Relaxed structures: Mn2RuGe

Films of Mn2RuGe with (100) faces were cut to different thicknesses. Each has the bulk's composition, and bare surfaces. Indices refer to the conventional cell of the ordered crystal (Ama2). The in-plane lattice was held at the bulk's, and all atoms relaxed.

The (100) surface of Mn2RuGe (Ama2), 4.1 Å film, spin-polarized, relaxed in PBEsol (Quantum ESPRESSO):
8
Lattice="5.0786 0.0017 0 -1.7719 4.7594 0 0 0 15.0492" pbc="T T F"
Ge 0.647 3.032 6.207
Mn 4.271 0.647 6.506
Ru 1.756 0.682 6.637
Mn 3.181 2.908 6.629
Ru 0.026 1.884 8.412
Mn 1.615 3.996 8.42
Mn -0.885 4.228 8.543
Ge 2.615 1.666 8.842

The (100) surface of Mn2RuGe (Ama2), 6.1 Å film, spin-polarized, relaxed in PBEsol (Quantum ESPRESSO):
12
Lattice="5.0786 0.0017 0 -1.7719 4.7594 0 0 0 17.0984" pbc="T T F"
Ge 0.697 3.018 6.275
Mn 4.219 0.635 6.435
Mn 3.253 3 6.462
Ru 1.681 0.631 6.621
Ge 2.687 1.748 8.549
Ru 0.056 1.815 8.549
Mn 1.622 4.035 8.549
Mn -0.957 4.13 8.549
Ru 1.681 0.631 10.477
Mn 3.253 3 10.636
Mn 4.219 0.635 10.663
Ge 0.697 3.018 10.824
